Relaxed structures: Ni2CuSb

In Ni2CuSb, every Cu atom was replaced by Mg, Zn or Ag. Each began in the structure of Ni2CuSb, and the atoms and the lattice relaxed within its symmetry.

Ni2CuSb (Fm-3m), relaxed in LDA (VASP):
{"group": "Fm-3m", "cell": {"a": 5.852}, "sites": [["Cu", "4a", 0, 0, 0], ["Ni", "8c", 0.25, 0.25, 0.25], ["Sb", "4b", 0, 0, 0.5]]}

Ni2CuSb (Fm-3m), relaxed in BEEF-vdW (VASP):
{"group": "Fm-3m", "cell": {"a": 6.022}, "sites": [["Cu", "4a", 0, 0, 0], ["Ni", "8c", 0.25, 0.25, 0.25], ["Sb", "4b", 0, 0, 0.5]]}

Ni2CuSb (Fm-3m), relaxed in SCAN (VASP):
{"group": "Fm-3m", "cell": {"a": 5.905}, "sites": [["Cu", "4a", 0, 0, 0], ["Ni", "8c", 0.25, 0.25, 0.25], ["Sb", "4b", 0, 0, 0.5]]}

Ni2CuSb (Fm-3m), relaxed in HSE06 (our DFT code):
{"group": "Fm-3m", "cell": {"a": 5.927}, "sites": [["Cu", "4a", 0, 0, 0], ["Ni", "8c", 0.25, 0.25, 0.25], ["Sb", "4b", 0, 0, 0.5]]}

Ni2MgSb (Fm-3m), relaxed in LDA (VASP):
{"group": "Fm-3m", "cell": {"a": 6.039}, "sites": [["Mg", "4a", 0, 0, 0], ["Ni", "8c", 0.25, 0.25, 0.25], ["Sb", "4b", 0, 0, 0.5]]}

Ni2MgSb (Fm-3m), relaxed in BEEF-vdW (VASP):
{"group": "Fm-3m", "cell": {"a": 6.207}, "sites": [["Mg", "4a", 0, 0, 0], ["Ni", "8c", 0.25, 0.25, 0.25], ["Sb", "4b", 0, 0, 0.5]]}

Ni2MgSb (Fm-3m), relaxed in SCAN (VASP):
{"group": "Fm-3m", "cell": {"a": 6.071}, "sites": [["Mg", "4a", 0, 0, 0], ["Ni", "8c", 0.25, 0.25, 0.25], ["Sb", "4b", 0, 0, 0.5]]}

Ni2ZnSb (Fm-3m), relaxed in PBEsol (our DFT code):
{"group": "Fm-3m", "cell": {"a": 5.997}, "sites": [["Ni", "8c", 0.25, 0.25, 0.25], ["Sb", "4b", 0, 0, 0.5], ["Zn", "4a", 0, 0, 0]]}

Ni2ZnSb (Fm-3m), relaxed in LDA (VASP):
{"group": "Fm-3m", "cell": {"a": 5.945}, "sites": [["Ni", "8c", 0.25, 0.25, 0.25], ["Sb", "4b", 0, 0, 0.5], ["Zn", "4a", 0, 0, 0]]}

Ni2ZnSb (Fm-3m), relaxed in BEEF-vdW (VASP):
{"group": "Fm-3m", "cell": {"a": 6.126}, "sites": [["Ni", "8c", 0.25, 0.25, 0.25], ["Sb", "4b", 0, 0, 0.5], ["Zn", "4a", 0, 0, 0]]}

Ni2ZnSb (Fm-3m), relaxed in SCAN (VASP):
{"group": "Fm-3m", "cell": {"a": 5.989}, "sites": [["Ni", "8c", 0.25, 0.25, 0.25], ["Sb", "4b", 0, 0, 0.5], ["Zn", "4a", 0, 0, 0]]}

Ni2ZnSb (Fm-3m), relaxed in HSE06 (our DFT code):
{"group": "Fm-3m", "cell": {"a": 6.018}, "sites": [["Ni", "8c", 0.25, 0.25, 0.25], ["Sb", "4b", 0, 0, 0.5], ["Zn", "4a", 0, 0, 0]]}

Ni2AgSb (Fm-3m), relaxed in PBEsol (our DFT code):
{"group": "Fm-3m", "cell": {"a": 6.103}, "sites": [["Ag", "4a", 0, 0, 0], ["Ni", "8c", 0.25, 0.25, 0.25], ["Sb", "4b", 0, 0, 0.5]]}

Ni2AgSb (Fm-3m), relaxed in LDA (VASP):
{"group": "Fm-3m", "cell": {"a": 6.048}, "sites": [["Ag", "4a", 0, 0, 0], ["Ni", "8c", 0.25, 0.25, 0.25], ["Sb", "4b", 0, 0, 0.5]]}

Ni2AgSb (Fm-3m), relaxed in BEEF-vdW (VASP):
{"group": "Fm-3m", "cell": {"a": 6.243}, "sites": [["Ag", "4a", 0, 0, 0], ["Ni", "8c", 0.25, 0.25, 0.25], ["Sb", "4b", 0, 0, 0.5]]}

Ni2AgSb (Fm-3m), relaxed in SCAN (VASP):
{"group": "Fm-3m", "cell": {"a": 6.112}, "sites": [["Ag", "4a", 0, 0, 0], ["Ni", "8c", 0.25, 0.25, 0.25], ["Sb", "4b", 0, 0, 0.5]]}

Ni2AgSb (Fm-3m), relaxed in HSE06 (our DFT code):
{"group": "Fm-3m", "cell": {"a": 6.131}, "sites": [["Ag", "4a", 0, 0, 0], ["Ni", "8c", 0.25, 0.25, 0.25], ["Sb", "4b", 0, 0, 0.5]]}

Ni2AgSb (Fm-3m), held on the lattice of Ni2CuSb, spin-polarized, relaxed in r2SCAN (our DFT code):
{"group": "Fm-3m", "cell": {"a": 5.924}, "sites": [["Ag", "4a", 0, 0, 0], ["Ni", "8c", 0.25, 0.25, 0.25], ["Sb", "4b", 0, 0, 0.5]]}

Ni2AgSb (Fm-3m), held on the lattice of Ni2CuSb, spin-polarized, relaxed in PBEsol (our DFT code):
{"group": "Fm-3m", "cell": {"a": 5.901}, "sites": [["Ag", "4a", 0, 0, 0], ["Ni", "8c", 0.25, 0.25, 0.25], ["Sb", "4b", 0, 0, 0.5]]}

Ni2AgSb (Fm-3m), held on the lattice of Ni2CuSb, spin-polarized, relaxed in LDA (VASP):
{"group": "Fm-3m", "cell": {"a": 5.852}, "sites": [["Ag", "4a", 0, 0, 0], ["Ni", "8c", 0.25, 0.25, 0.25], ["Sb", "4b", 0, 0, 0.5]]}

Ni2AgSb (Fm-3m), held on the lattice of Ni2CuSb, spin-polarized, relaxed in BEEF-vdW (VASP):
{"group": "Fm-3m", "cell": {"a": 6.022}, "sites": [["Ag", "4a", 0, 0, 0], ["Ni", "8c", 0.25, 0.25, 0.25], ["Sb", "4b", 0, 0, 0.5]]}

Ni2AgSb (Fm-3m), held on the lattice of Ni2CuSb, spin-polarized, relaxed in SCAN (VASP):
{"group": "Fm-3m", "cell": {"a": 5.905}, "sites": [["Ag", "4a", 0, 0, 0], ["Ni", "8c", 0.25, 0.25, 0.25], ["Sb", "4b", 0, 0, 0.5]]}
